Relaxed structures: MgYAu2Zn2

In MgYAu2Zn2, every Zn atom was replaced by Cd or Hg. Each began in the structure of MgYAu2Zn2, and the atoms and the lattice relaxed within its symmetry.

MgYAu2Zn2 (P-3m1), relaxed in AM05 (VASP):
{"group": "P-3m1", "cell": {"a": 4.456, "c": 6.437}, "sites": [["Au", "2d", "1/3", "2/3", 0.2691], ["Mg", "1b", 0, 0, 0.5], ["Y", "1a", 0, 0, 0], ["Zn", "2d", "1/3", "2/3", 0.7142]]}

MgYAu2Zn2 (P-3m1), relaxed in mBEEF (VASP):
{"group": "P-3m1", "cell": {"a": 4.445, "c": 6.593}, "sites": [["Au", "2d", "1/3", "2/3", 0.2737], ["Mg", "1b", 0, 0, 0.5], ["Y", "1a", 0, 0, 0], ["Zn", "2d", "1/3", "2/3", 0.7181]]}

MgYAu2Zn2 (P-3m1), relaxed in r2SCAN+D3(BJ)-ATM+SOC (our DFT code):
{"group": "P-3m1", "cell": {"a": 4.443, "c": 6.511}, "sites": [["Au", "2d", "1/3", "2/3", 0.2708], ["Mg", "1b", 0, 0, 0.5], ["Y", "1a", 0, 0, 0], ["Zn", "2d", "1/3", "2/3", 0.7086]]}

MgYAu2Zn2 (P-3m1), relaxed in HSE06 (our DFT code):
{"group": "P-3m1", "cell": {"a": 4.502, "c": 6.574}, "sites": [["Au", "2d", "1/3", "2/3", 0.2689], ["Mg", "1b", 0, 0, 0.5], ["Y", "1a", 0, 0, 0], ["Zn", "2d", "1/3", "2/3", 0.7101]]}

MgYAu2Zn2 (P-3m1), relaxed in HSE12s (our DFT code):
{"group": "P-3m1", "cell": {"a": 4.507, "c": 6.595}, "sites": [["Au", "2d", "1/3", "2/3", 0.2691], ["Mg", "1b", 0, 0, 0.5], ["Y", "1a", 0, 0, 0], ["Zn", "2d", "1/3", "2/3", 0.7095]]}

MgYAu2Cd2 (P-3m1), relaxed in PBEsol (our DFT code):
{"group": "P-3m1", "cell": {"a": 4.698, "c": 6.454}, "sites": [["Au", "2d", "1/3", "2/3", 0.2479], ["Cd", "2d", "1/3", "2/3", 0.7156], ["Mg", "1b", 0, 0, 0.5], ["Y", "1a", 0, 0, 0]]}

MgYAu2Cd2 (P-3m1), relaxed in AM05 (VASP):
{"group": "P-3m1", "cell": {"a": 4.706, "c": 6.451}, "sites": [["Au", "2d", "1/3", "2/3", 0.2468], ["Cd", "2d", "1/3", "2/3", 0.7153], ["Mg", "1b", 0, 0, 0.5], ["Y", "1a", 0, 0, 0]]}

MgYAu2Cd2 (P-3m1), relaxed in mBEEF (VASP):
{"group": "P-3m1", "cell": {"a": 4.696, "c": 6.609}, "sites": [["Au", "2d", "1/3", "2/3", 0.2516], ["Cd", "2d", "1/3", "2/3", 0.7086], ["Mg", "1b", 0, 0, 0.5], ["Y", "1a", 0, 0, 0]]}

MgYAu2Cd2 (P-3m1), relaxed in r2SCAN+D3(BJ)-ATM+SOC (our DFT code):
{"group": "P-3m1", "cell": {"a": 4.699, "c": 6.509}, "sites": [["Au", "2d", "1/3", "2/3", 0.2496], ["Cd", "2d", "1/3", "2/3", 0.7123], ["Mg", "1b", 0, 0, 0.5], ["Y", "1a", 0, 0, 0]]}

MgYAu2Cd2 (P-3m1), relaxed in HSE06 (our DFT code):
{"group": "P-3m1", "cell": {"a": 4.756, "c": 6.556}, "sites": [["Au", "2d", "1/3", "2/3", 0.2475], ["Cd", "2d", "1/3", "2/3", 0.7148], ["Mg", "1b", 0, 0, 0.5], ["Y", "1a", 0, 0, 0]]}

MgYAu2Cd2 (P-3m1), relaxed in HSE12s (our DFT code):
{"group": "P-3m1", "cell": {"a": 4.761, "c": 6.57}, "sites": [["Au", "2d", "1/3", "2/3", 0.2475], ["Cd", "2d", "1/3", "2/3", 0.7139], ["Mg", "1b", 0, 0, 0.5], ["Y", "1a", 0, 0, 0]]}

MgYAu2Hg2 (P-3m1), relaxed in PBEsol (our DFT code):
{"group": "P-3m1", "cell": {"a": 4.718, "c": 6.447}, "sites": [["Au", "2d", "1/3", "2/3", 0.2516], ["Hg", "2d", "1/3", "2/3", 0.7311], ["Mg", "1b", 0, 0, 0.5], ["Y", "1a", 0, 0, 0]]}

MgYAu2Hg2 (P-3m1), relaxed in AM05 (VASP):
{"group": "P-3m1", "cell": {"a": 4.725, "c": 6.455}, "sites": [["Au", "2d", "1/3", "2/3", 0.2507], ["Hg", "2d", "1/3", "2/3", 0.7309], ["Mg", "1b", 0, 0, 0.5], ["Y", "1a", 0, 0, 0]]}

MgYAu2Hg2 (P-3m1), relaxed in mBEEF (VASP):
{"group": "P-3m1", "cell": {"a": 4.698, "c": 6.622}, "sites": [["Au", "2d", "1/3", "2/3", 0.2553], ["Hg", "2d", "1/3", "2/3", 0.7262], ["Mg", "1b", 0, 0, 0.5], ["Y", "1a", 0, 0, 0]]}

MgYAu2Hg2 (P-3m1), relaxed in r2SCAN+D3(BJ)-ATM+SOC (our DFT code):
{"group": "P-3m1", "cell": {"a": 4.709, "c": 6.497}, "sites": [["Au", "2d", "1/3", "2/3", 0.2545], ["Hg", "2d", "1/3", "2/3", 0.7301], ["Mg", "1b", 0, 0, 0.5], ["Y", "1a", 0, 0, 0]]}

MgYAu2Hg2 (P-3m1), relaxed in HSE06 (our DFT code):
{"group": "P-3m1", "cell": {"a": 4.765, "c": 6.548}, "sites": [["Au", "2d", "1/3", "2/3", 0.2525], ["Hg", "2d", "1/3", "2/3", 0.7322], ["Mg", "1b", 0, 0, 0.5], ["Y", "1a", 0, 0, 0]]}

MgYAu2Hg2 (P-3m1), relaxed in HSE12s (our DFT code):
{"group": "P-3m1", "cell": {"a": 4.77, "c": 6.56}, "sites": [["Au", "2d", "1/3", "2/3", 0.2526], ["Hg", "2d", "1/3", "2/3", 0.732], ["Mg", "1b", 0, 0, 0.5], ["Y", "1a", 0, 0, 0]]}

MgYAu2Hg2 (P-3m1), held on the lattice of MgYAu2Zn2, relaxed in r2SCAN (our DFT code):
{"group": "P-3m1", "cell": {"a": 4.462, "c": 6.578}, "sites": [["Au", "2d", "1/3", "2/3", 0.2275], ["Hg", "2d", "1/3", "2/3", 0.6885], ["Mg", "1b", 0, 0, 0.5], ["Y", "1a", 0, 0, 0]]}

MgYAu2Hg2 (P-3m1), held on the lattice of MgYAu2Zn2, relaxed in PBEsol (our DFT code):
{"group": "P-3m1", "cell": {"a": 4.451, "c": 6.452}, "sites": [["Au", "2d", "1/3", "2/3", 0.2278], ["Hg", "2d", "1/3", "2/3", 0.6929], ["Mg", "1b", 0, 0, 0.5], ["Y", "1a", 0, 0, 0]]}

MgYAu2Hg2 (P-3m1), held on the lattice of MgYAu2Zn2, relaxed in AM05 (VASP):
{"group": "P-3m1", "cell": {"a": 4.456, "c": 6.436}, "sites": [["Au", "2d", "1/3", "2/3", 0.2263], ["Hg", "2d", "1/3", "2/3", 0.6928], ["Mg", "1b", 0, 0, 0.5], ["Y", "1a", 0, 0, 0]]}

MgYAu2Hg2 (P-3m1), held on the lattice of MgYAu2Zn2, relaxed in mBEEF (VASP):
{"group": "P-3m1", "cell": {"a": 4.44, "c": 6.615}, "sites": [["Au", "2d", "1/3", "2/3", 0.2403], ["Hg", "2d", "1/3", "2/3", 0.6968], ["Mg", "1b", 0, 0, 0.5], ["Y", "1a", 0, 0, 0]]}

MgYAu2Hg2 (P-3m1), held on the lattice of MgYAu2Zn2, relaxed in r2SCAN+D3(BJ)-ATM+SOC (our DFT code):
{"group": "P-3m1", "cell": {"a": 4.443, "c": 6.51}, "sites": [["Au", "2d", "1/3", "2/3", 0.2369], ["Hg", "2d", "1/3", "2/3", 0.699], ["Mg", "1b", 0, 0, 0.5], ["Y", "1a", 0, 0, 0]]}

MgYAu2Hg2 (P-3m1), held on the lattice of MgYAu2Zn2, relaxed in HSE06 (our DFT code):
{"group": "P-3m1", "cell": {"a": 4.502, "c": 6.573}, "sites": [["Au", "2d", "1/3", "2/3", 0.2363], ["Hg", "2d", "1/3", "2/3", 0.6996], ["Mg", "1b", 0, 0, 0.5], ["Y", "1a", 0, 0, 0]]}

MgYAu2Hg2 (P-3m1), held on the lattice of MgYAu2Zn2, relaxed in HSE12s (our DFT code):
{"group": "P-3m1", "cell": {"a": 4.507, "c": 6.595}, "sites": [["Au", "2d", "1/3", "2/3", 0.2375], ["Hg", "2d", "1/3", "2/3", 0.7002], ["Mg", "1b", 0, 0, 0.5], ["Y", "1a", 0, 0, 0]]}
